Relaxed structures: Si3Ge2Sn

Biaxial strain was applied to Si3Ge2Sn in the (001) plane. Positive strain is tensile. Indices refer to the conventional cell of the ordered crystal (Imm2). On the tetragonal axes of the simpler crystal in which Si and Ge aren't told apart, (001) is of the type {001}. The atoms and the rest of the lattice relaxed, so that the only stress is the imposed one.

Si3Ge2Sn (Imm2), relaxed in r2SCAN (VASP):
{"group": "Imm2", "cell": {"a": 4.013, "b": 4.031, "c": 17.15}, "sites": [["Ge", "2a", 0, 0, 0.9889], ["Ge", "2b", 0, 0.5, 0.2552], ["Si", "2a", 0, 0, 0.3347], ["Si", "2a", 0, 0, 0.6759], ["Si", "2b", 0, 0.5, 0.9107], ["Sn", "2b", 0, 0.5, 0.5845]]}

Si3Ge2Sn (Imm2), -2.4% biaxial strain in the (001) plane, relaxed in r2SCAN (VASP):
{"group": "Imm2", "cell": {"a": 3.916, "b": 3.935, "c": 17.458}, "sites": [["Ge", "2a", 0, 0, 0.2551], ["Ge", "2b", 0, 0.5, 0.9889], ["Si", "2a", 0, 0, 0.9108], ["Si", "2b", 0, 0.5, 0.3346], ["Si", "2b", 0, 0.5, 0.6761], ["Sn", "2a", 0, 0, 0.5845]]}

Si3Ge2Sn (Imm2), -2.4% biaxial strain in the (001) plane, relaxed in PBEsol (VASP):
{"group": "Imm2", "cell": {"a": 3.913, "b": 3.93, "c": 17.439}, "sites": [["Ge", "2a", 0, 0, 0.2551], ["Ge", "2b", 0, 0.5, 0.9889], ["Si", "2a", 0, 0, 0.9108], ["Si", "2b", 0, 0.5, 0.3346], ["Si", "2b", 0, 0.5, 0.676], ["Sn", "2a", 0, 0, 0.5845]]}

Si3Ge2Sn (Imm2), -1.2% biaxial strain in the (001) plane, relaxed in r2SCAN (VASP):
{"group": "Imm2", "cell": {"a": 3.964, "b": 3.984, "c": 17.304}, "sites": [["Ge", "2a", 0, 0, 0.9889], ["Ge", "2b", 0, 0.5, 0.2551], ["Si", "2a", 0, 0, 0.3347], ["Si", "2a", 0, 0, 0.676], ["Si", "2b", 0, 0.5, 0.9108], ["Sn", "2b", 0, 0.5, 0.5845]]}

Si3Ge2Sn (Imm2), -1.2% biaxial strain in the (001) plane, relaxed in PBEsol (VASP):
{"group": "Imm2", "cell": {"a": 3.961, "b": 3.979, "c": 17.272}, "sites": [["Ge", "2a", 0, 0, 0.2551], ["Ge", "2b", 0, 0.5, 0.9889], ["Si", "2a", 0, 0, 0.9108], ["Si", "2b", 0, 0.5, 0.3346], ["Si", "2b", 0, 0.5, 0.676], ["Sn", "2a", 0, 0, 0.5845]]}

Si3Ge2Sn (Imm2), +1.2% biaxial strain in the (001) plane, relaxed in r2SCAN (VASP):
{"group": "Imm2", "cell": {"a": 4.061, "b": 4.08, "c": 16.997}, "sites": [["Ge", "2a", 0, 0, 0.9889], ["Ge", "2b", 0, 0.5, 0.2552], ["Si", "2a", 0, 0, 0.3347], ["Si", "2a", 0, 0, 0.6759], ["Si", "2b", 0, 0.5, 0.9107], ["Sn", "2b", 0, 0.5, 0.5845]]}

Si3Ge2Sn (Imm2), +1.2% biaxial strain in the (001) plane, relaxed in PBEsol (VASP):
{"group": "Imm2", "cell": {"a": 4.057, "b": 4.075, "c": 16.932}, "sites": [["Ge", "2a", 0, 0, 0.2553], ["Ge", "2b", 0, 0.5, 0.9888], ["Si", "2a", 0, 0, 0.9106], ["Si", "2b", 0, 0.5, 0.3347], ["Si", "2b", 0, 0.5, 0.676], ["Sn", "2a", 0, 0, 0.5845]]}

Si3Ge2Sn (Imm2), +2.4% biaxial strain in the (001) plane, relaxed in r2SCAN (VASP):
{"group": "Imm2", "cell": {"a": 4.109, "b": 4.129, "c": 16.84}, "sites": [["Ge", "2a", 0, 0, 0.2553], ["Ge", "2b", 0, 0.5, 0.989], ["Si", "2a", 0, 0, 0.9106], ["Si", "2b", 0, 0.5, 0.3348], ["Si", "2b", 0, 0.5, 0.6758], ["Sn", "2a", 0, 0, 0.5845]]}

Si3Ge2Sn (Imm2), +2.4% biaxial strain in the (001) plane, relaxed in PBEsol (VASP):
{"group": "Imm2", "cell": {"a": 4.105, "b": 4.124, "c": 16.754}, "sites": [["Ge", "2a", 0, 0, 0.2554], ["Ge", "2b", 0, 0.5, 0.9888], ["Si", "2a", 0, 0, 0.9105], ["Si", "2b", 0, 0.5, 0.3348], ["Si", "2b", 0, 0.5, 0.676], ["Sn", "2a", 0, 0, 0.5846]]}

Si3Ge2Sn (Imm2), +2.4% biaxial strain in the (001) plane, other dimensions held, relaxed in r2SCAN (VASP):
{"group": "Imm2", "cell": {"a": 4.109, "b": 4.129, "c": 17.152}, "sites": [["Ge", "2a", 0, 0, 0.2551], ["Ge", "2b", 0, 0.5, 0.9892], ["Si", "2a", 0, 0, 0.9107], ["Si", "2b", 0, 0.5, 0.3347], ["Si", "2b", 0, 0.5, 0.6757], ["Sn", "2a", 0, 0, 0.5845]]}

Si3Ge2Sn (Imm2), +2.4% biaxial strain in the (001) plane, other dimensions held, relaxed in PBEsol (VASP):
{"group": "Imm2", "cell": {"a": 4.105, "b": 4.124, "c": 17.101}, "sites": [["Ge", "2a", 0, 0, 0.9891], ["Ge", "2b", 0, 0.5, 0.2552], ["Si", "2a", 0, 0, 0.3347], ["Si", "2a", 0, 0, 0.6758], ["Si", "2b", 0, 0.5, 0.9107], ["Sn", "2b", 0, 0.5, 0.5845]]}
